Relaxed structures: Ga2NbSbO8

One point defect at a time was put into Ga2NbSbO8: O vacancy (site 8 of 8); Ga vacancy (site 2 of 2). The perfect cell has 36 atoms. Its lattice was held, and the atoms relaxed.

Ga2NbSbO8 (Cm), relaxed in PBEsol:
{"group": "Cm", "cell": {"a": 12.427, "b": 3.84, "c": 6.574, "beta": 107.41}, "sites": [["Ga", "2a", 0.1953, 0, 0.8094], ["Ga", "2a", 0.3029, 0.5, 0.1993], ["Nb", "2a", 0.1041, 0, 0.2258], ["O", "2a", 0.0573, 0, 0.8765], ["O", "2a", 0.1347, 0, 0.5104], ["O", "2a", 0.1392, 0.5, 0.2081], ["O", "2a", 0.2396, 0.5, 0.8432], ["O", "2a", 0.2568, 0, 0.1421], ["O", "2a", 0.3603, 0, 0.8011], ["O", "2a", 0.3751, 0.5, 0.4857], ["O", "2a", 0.4414, 0.5, 0.1196], ["Sb", "2a", 0.3935, 0.5, 0.7788]]}

A neutral O vacancy (site 8 of 8) in Ga2NbSbO8 (Cm), 36-atom cell, relaxed in PBEsol:
35
Lattice="2.0029 -3.84 -6.2615 -4.2103 1.92 -6.2973 6.2132 5.7601 0.0358" pbc="T T T"
Sb -1.353 -1.903 -11.192
O -0.844 -0.006 -11.197
O 1.375 3.813 -9.468
O 1.346 -0.205 -9.408
O 4.423 3.772 -9.332
Nb 1.245 3.844 -7.686
Nb 1.136 0.035 -7.641
O 0.743 1.902 -7.594
Ga 5.105 3.835 -7.627
Ga -1.39 1.971 -7.515
O -0.918 0.052 -7.165
O -0.854 3.863 -7.178
O 5.275 1.822 -7.102
O -3.287 2.058 -7.055
O 2.958 -0.112 -6.974
O 3.044 3.829 -7.026
O 1.026 -0.122 -5.485
O 7.223 2.047 -5.494
O 1.058 3.846 -5.506
O -1.297 1.938 -5.359
O 4.93 -0.029 -5.158
Ga -0.838 0.013 -5.082
O 4.925 3.852 -5.133
O 3.309 5.784 -5.083
O 3.318 1.901 -5.028
Ga 5.376 1.912 -5.05
Ga -0.782 3.829 -5.038
Sb 2.911 3.844 -4.897
Sb 2.885 -0.02 -4.842
O -0.736 0.219 -3.191
O 2.507 3.877 -3.064
O 2.482 0.043 -3.014
Nb 5.323 5.735 -1.382
Ga 2.813 3.787 -1.275
O 4.975 3.857 -1.335

A neutral Ga vacancy (site 2 of 2) in Ga2NbSbO8 (Cm), 36-atom cell, spin-polarized, relaxed in PBEsol:
35
Lattice="2.0029 -3.84 -6.2615 -4.2103 1.92 -6.2973 6.2132 5.7601 0.0358" pbc="T T T"
Sb -1.329 -1.931 -11.318
O -0.96 -0.01 -11.158
O 1.402 3.807 -9.504
O 1.326 -0.083 -9.431
O 4.855 3.865 -9.328
O 0.722 1.95 -7.678
Nb 1.227 3.848 -7.655
Nb 1.103 -0.067 -7.644
Ga -1.357 1.979 -7.537
O 0.807 -1.926 -7.435
O -0.906 3.889 -7.152
O -0.849 0.142 -7.12
O 5.352 1.688 -7.097
O -3.268 1.935 -7.09
O 2.967 -0.044 -6.969
O 2.951 3.854 -6.981
O 1.032 0.067 -5.466
O 7.231 1.807 -5.471
O 1.019 3.873 -5.502
O -1.299 1.966 -5.358
Ga -0.826 -0.037 -5.113
O 4.89 -0.037 -5.086
Ga 5.369 1.921 -5.097
O 3.324 1.912 -5.038
Sb 2.908 3.834 -4.951
O 4.931 3.828 -5.002
Ga -0.8 3.853 -5.031
O 3.334 5.768 -4.961
Sb 2.872 0.009 -4.868
O -0.718 0.117 -3.23
O 2.426 3.82 -3.118
O 2.48 0.126 -3.028
O 4.977 3.808 -1.483
Nb 5.27 5.822 -1.411
Ga 2.787 3.769 -1.344
